Tetragonal TlAlH4 from first principles

This crystal was modelled from TlAlF4 (I4/mcm) by replacing F by H, then relaxing it anew from a structure of space group P4/mmm.

We optimised the atoms and lattice with plane-wave PBE in GPAW, keeping the symmetry. We then ran the hybrid r2SCAN0 (VASP) and r2SCAN (VASP) on the result. For comparison we relaxed it with the machine-learned potential SevenNet-l3i5.

Computing times, on virtual CPUs of a shared server
Method | k-points | One run
PBE (GPAW) | 7×7×4 | 64 s on 1 CPU
r2SCAN (VASP) | 7×7×4 | not given
r2SCAN0 (VASP) | 4×4×2 | not given
SevenNet-l3i5 | n/a | under 1 s on 1 CPU
One run is the wall time to compute the 6-atom cell from scratch, at fixed geometry with those k-points, plus any analysis of its bands, orbitals and charges, which differs between methods.

A machine-learned potential finds that this structure, once disturbed, distorts and gains at least 15 meV per atom. Spin-orbit coupling is left out of the properties listed below, though the crystal holds Tl.

Property | Method and value
Band gap (eV) | PBE gives 0.02, r2SCAN0 gives 1.58, r2SCAN gives 0.41
Formation energy (eV/atom) | PBE gives 0.130, SevenNet-l3i5 gives 0.125
Volume per atom (Å³) | PBE gives 12.37, SevenNet-l3i5 gives 12.73
Harmonic-mean electron mass (m_e) | r2SCAN gives 0.285
Harmonic-mean hole mass (m_e) | r2SCAN gives 0.40
Highest TO phonon at Γ (cm⁻¹) | PBE gives 1658, SevenNet-l3i5 gives 1431

At 0 K, PBE finds it unstable, with imaginary vibration at the zone centre (down to 70i cm⁻¹). In PBE another structure, of space group C2/c, lies 19 meV/atom lower.

Tetragonal, P4/mmm (No. 123), with a = 3.512 Å, c = 6.017 Å
H 2g (0, 0, 0.286), 2f (0, 1/2, 0)
Al 1a (0, 0, 0)
Tl 1d (1/2, 1/2, 1/2)

Al has 6 H at 1.72 to 1.76 Å; Tl has 8 H at 2.80 Å.